Relaxed structures: Hg2Zn4SeTe5

One point defect at a time was put into Hg2Zn4SeTe5: Te vacancy (site 2 of 5); Zn-on-Hg antisite (next to 3 Se and 1 Te). The perfect cell has 48 atoms. Its lattice was held, and the atoms relaxed.

Hg2Zn4SeTe5 (P3m1), relaxed in HSE06:
{"group": "P3m1", "cell": {"a": 4.389, "c": 21.647}, "sites": [["Hg", "1a", 0, 0, 0.1724], ["Hg", "1c", "2/3", "1/3", 0.6622], ["Se", "1c", "2/3", "1/3", 0.2147], ["Te", "1a", 0, 0, 0.0421], ["Te", "1a", 0, 0, 0.3695], ["Te", "1a", 0, 0, 0.7157], ["Te", "1c", "2/3", "1/3", 0.5328], ["Te", "1c", "2/3", "1/3", 0.8787], ["Zn", "1a", 0, 0, 0.4926], ["Zn", "1a", 0, 0, 0.8384], ["Zn", "1c", "2/3", "1/3", 0.0019], ["Zn", "1c", "2/3", "1/3", 0.329]]}

Hg2Zn4SeTe5 (P3m1), relaxed in PBEsol:
{"group": "P3m1", "cell": {"a": 4.336, "c": 21.458}, "sites": [["Hg", "1a", 0, 0, 0.8273], ["Hg", "1c", "2/3", "1/3", 0.3389], ["Se", "1c", "2/3", "1/3", 0.7848], ["Te", "1a", 0, 0, 0.2834], ["Te", "1a", 0, 0, 0.6307], ["Te", "1a", 0, 0, 0.9582], ["Te", "1c", "2/3", "1/3", 0.121], ["Te", "1c", "2/3", "1/3", 0.468], ["Zn", "1a", 0, 0, 0.1608], ["Zn", "1a", 0, 0, 0.5082], ["Zn", "1c", "2/3", "1/3", 0.6711], ["Zn", "1c", "2/3", "1/3", 0.9978]]}

A neutral Te vacancy (site 2 of 5) in Hg2Zn4SeTe5 (P3m1), 48-atom cell, relaxed in HSE06:
{"group": "P3m1", "cell": {"a": 8.778, "c": 21.647}, "sites": [["Hg", "1a", 0, 0, 0.8262], ["Hg", "1b", "1/3", "2/3", 0.3259], ["Hg", "3d", 0.0017, 0.5008, 0.8279], ["Hg", "3d", 0.2407, 0.1204, 0.3345], ["Se", "1b", "1/3", "2/3", 0.7845], ["Se", "3d", 0.3348, 0.1674, 0.7859], ["Te", "1a", 0, 0, 0.6338], ["Te", "1a", 0, 0, 0.9592], ["Te", "1b", "1/3", "2/3", 0.1244], ["Te", "1b", "1/3", "2/3", 0.462], ["Te", "3d", 0.0009, 0.5005, 0.9592], ["Te", "3d", 0.3273, 0.1636, 0.4658], ["Te", "3d", 0.341, 0.1705, 0.1241], ["Te", "3d", 0.5003, 0.0005, 0.6285], ["Te", "3d", 0.5095, 0.019, 0.2914], ["Zn", "1a", 0, 0, 0.1352], ["Zn", "1a", 0, 0, 0.5114], ["Zn", "1b", "1/3", "2/3", 0.0006], ["Zn", "1b", "1/3", "2/3", 0.6689], ["Zn", "3d", 0.004, 0.502, 0.5033], ["Zn", "3d", 0.0078, 0.5039, 0.1707], ["Zn", "3d", 0.335, 0.1675, 0.9994], ["Zn", "3d", 0.3358, 0.1679, 0.6706]]}

A neutral Te vacancy (site 2 of 5) in Hg2Zn4SeTe5 (P3m1), 48-atom cell, relaxed in PBEsol:
{"group": "P3m1", "cell": {"a": 8.671, "c": 21.458}, "sites": [["Hg", "1b", "1/3", "2/3", 0.8268], ["Hg", "1c", "2/3", "1/3", 0.3255], ["Hg", "3d", 0.2154, 0.4309, 0.3336], ["Hg", "3d", 0.3351, 0.1676, 0.8284], ["Se", "1c", "2/3", "1/3", 0.7834], ["Se", "3d", 0.1659, 0.3317, 0.7851], ["Te", "1b", "1/3", "2/3", 0.6336], ["Te", "1b", "1/3", "2/3", 0.9599], ["Te", "1c", "2/3", "1/3", 0.125], ["Te", "1c", "2/3", "1/3", 0.4615], ["Te", "3d", 0.1623, 0.3245, 0.1248], ["Te", "3d", 0.1697, 0.3395, 0.4655], ["Te", "3d", 0.3107, 0.1553, 0.2918], ["Te", "3d", 0.3327, 0.1664, 0.6277], ["Te", "3d", 0.3343, 0.1671, 0.96], ["Zn", "1b", "1/3", "2/3", 0.136], ["Zn", "1b", "1/3", "2/3", 0.5114], ["Zn", "1c", "2/3", "1/3", 0.0013], ["Zn", "1c", "2/3", "1/3", 0.6681], ["Zn", "3d", 0.1653, 0.3307, 0.6701], ["Zn", "3d", 0.1659, 0.3319, 0.0003], ["Zn", "3d", 0.337, 0.1685, 0.5029], ["Zn", "3d", 0.341, 0.1705, 0.1712]]}

A neutral Te vacancy (site 2 of 5) in Hg2Zn4SeTe5 (P3m1), 48-atom cell, relaxed in r2SCAN:
{"group": "P3m1", "cell": {"a": 8.741, "c": 21.625}, "sites": [["Hg", "1b", "1/3", "2/3", 0.8265], ["Hg", "1c", "2/3", "1/3", 0.3262], ["Hg", "3d", 0.2155, 0.431, 0.3334], ["Hg", "3d", 0.3352, 0.1676, 0.8285], ["Se", "1c", "2/3", "1/3", 0.7833], ["Se", "3d", 0.1658, 0.3316, 0.7849], ["Te", "1b", "1/3", "2/3", 0.6333], ["Te", "1b", "1/3", "2/3", 0.9598], ["Te", "1c", "2/3", "1/3", 0.1247], ["Te", "1c", "2/3", "1/3", 0.4625], ["Te", "3d", 0.1629, 0.3258, 0.1246], ["Te", "3d", 0.1695, 0.339, 0.4658], ["Te", "3d", 0.3128, 0.1564, 0.2911], ["Te", "3d", 0.3327, 0.1664, 0.6282], ["Te", "3d", 0.3342, 0.1671, 0.9601], ["Zn", "1b", "1/3", "2/3", 0.1359], ["Zn", "1b", "1/3", "2/3", 0.5112], ["Zn", "1c", "2/3", "1/3", 0.0012], ["Zn", "1c", "2/3", "1/3", 0.6683], ["Zn", "3d", 0.1655, 0.331, 0.6702], ["Zn", "3d", 0.166, 0.3321, 0.0002], ["Zn", "3d", 0.3368, 0.1684, 0.5033], ["Zn", "3d", 0.3414, 0.1707, 0.171]]}

A neutral Zn-on-Hg antisite (next to 3 Se and 1 Te) in Hg2Zn4SeTe5 (P3m1), 48-atom cell, relaxed in HSE06:
{"group": "P3m1", "cell": {"a": 8.778, "c": 21.647}, "sites": [["Hg", "1c", "2/3", "1/3", 0.3387], ["Hg", "3d", 0.166, 0.3321, 0.3376], ["Hg", "3d", 0.3338, 0.1669, 0.8278], ["Se", "1c", "2/3", "1/3", 0.7849], ["Se", "3d", 0.1743, 0.3487, 0.7882], ["Te", "1b", "1/3", "2/3", 0.2846], ["Te", "1b", "1/3", "2/3", 0.6303], ["Te", "1b", "1/3", "2/3", 0.9504], ["Te", "1c", "2/3", "1/3", 0.1206], ["Te", "1c", "2/3", "1/3", 0.4685], ["Te", "3d", 0.1664, 0.3328, 0.4673], ["Te", "3d", 0.1673, 0.3346, 0.12], ["Te", "3d", 0.3315, 0.1658, 0.6322], ["Te", "3d", 0.3328, 0.1664, 0.9578], ["Te", "3d", 0.3341, 0.1671, 0.2837], ["Zn", "1b", "1/3", "2/3", 0.1617], ["Zn", "1b", "1/3", "2/3", 0.5069], ["Zn", "1b", "1/3", "2/3", 0.8242], ["Zn", "1c", "2/3", "1/3", 0.6707], ["Zn", "1c", "2/3", "1/3", 0.9973], ["Zn", "3d", 0.1682, 0.3364, 0.6735], ["Zn", "3d", 0.1691, 0.3383, 0.9963], ["Zn", "3d", 0.3324, 0.1662, 0.5086], ["Zn", "3d", 0.3329, 0.1664, 0.1605]]}

A neutral Zn-on-Hg antisite (next to 3 Se and 1 Te) in Hg2Zn4SeTe5 (P3m1), 48-atom cell, relaxed in PBEsol:
{"group": "P3m1", "cell": {"a": 8.671, "c": 21.458}, "sites": [["Hg", "1b", "1/3", "2/3", 0.34], ["Hg", "3d", 0.3349, 0.1675, 0.3388], ["Hg", "3d", 0.5002, 0.0004, 0.827], ["Se", "1b", "1/3", "2/3", 0.7845], ["Se", "3d", 0.3162, 0.1581, 0.788], ["Te", "1a", 0, 0, 0.2838], ["Te", "1a", 0, 0, 0.6302], ["Te", "1a", 0, 0, 0.95], ["Te", "1b", "1/3", "2/3", 0.1202], ["Te", "1b", "1/3", "2/3", 0.4695], ["Te", "3d", 0.001, 0.5005, 0.2827], ["Te", "3d", 0.3318, 0.1659, 0.1196], ["Te", "3d", 0.3341, 0.167, 0.4682], ["Te", "3d", 0.5003, 0.0006, 0.958], ["Te", "3d", 0.501, 0.0021, 0.6326], ["Zn", "1a", 0, 0, 0.1611], ["Zn", "1a", 0, 0, 0.5076], ["Zn", "1a", 0, 0, 0.824], ["Zn", "1b", "1/3", "2/3", 0.6709], ["Zn", "1b", "1/3", "2/3", 0.9968], ["Zn", "3d", 0.3284, 0.1642, 0.9958], ["Zn", "3d", 0.3298, 0.1649, 0.6738], ["Zn", "3d", 0.5002, 0.0005, 0.1596], ["Zn", "3d", 0.5005, 0.0011, 0.5097]]}

A neutral Zn-on-Hg antisite (next to 3 Se and 1 Te) in Hg2Zn4SeTe5 (P3m1), 48-atom cell, relaxed in r2SCAN:
{"group": "P3m1", "cell": {"a": 8.741, "c": 21.625}, "sites": [["Hg", "1b", "1/3", "2/3", 0.3395], ["Hg", "3d", 0.0002, 0.5001, 0.8281], ["Hg", "3d", 0.3348, 0.1674, 0.3383], ["Se", "1b", "1/3", "2/3", 0.7839], ["Se", "3d", 0.3158, 0.1579, 0.7876], ["Te", "1a", 0, 0, 0.2836], ["Te", "1a", 0, 0, 0.6302], ["Te", "1a", 0, 0, 0.9499], ["Te", "1b", "1/3", "2/3", 0.1203], ["Te", "1b", "1/3", "2/3", 0.4693], ["Te", "3d", 0.0009, 0.5004, 0.2826], ["Te", "3d", 0.3318, 0.1659, 0.1196], ["Te", "3d", 0.334, 0.167, 0.4681], ["Te", "3d", 0.5003, 0.0006, 0.9583], ["Te", "3d", 0.501, 0.002, 0.6325], ["Zn", "1a", 0, 0, 0.1614], ["Zn", "1a", 0, 0, 0.5073], ["Zn", "1a", 0, 0, 0.824], ["Zn", "1b", "1/3", "2/3", 0.6705], ["Zn", "1b", "1/3", "2/3", 0.9974], ["Zn", "3d", 0.3278, 0.1639, 0.9963], ["Zn", "3d", 0.3298, 0.1649, 0.6735], ["Zn", "3d", 0.5003, 0.0005, 0.16], ["Zn", "3d", 0.5005, 0.001, 0.5093]]}
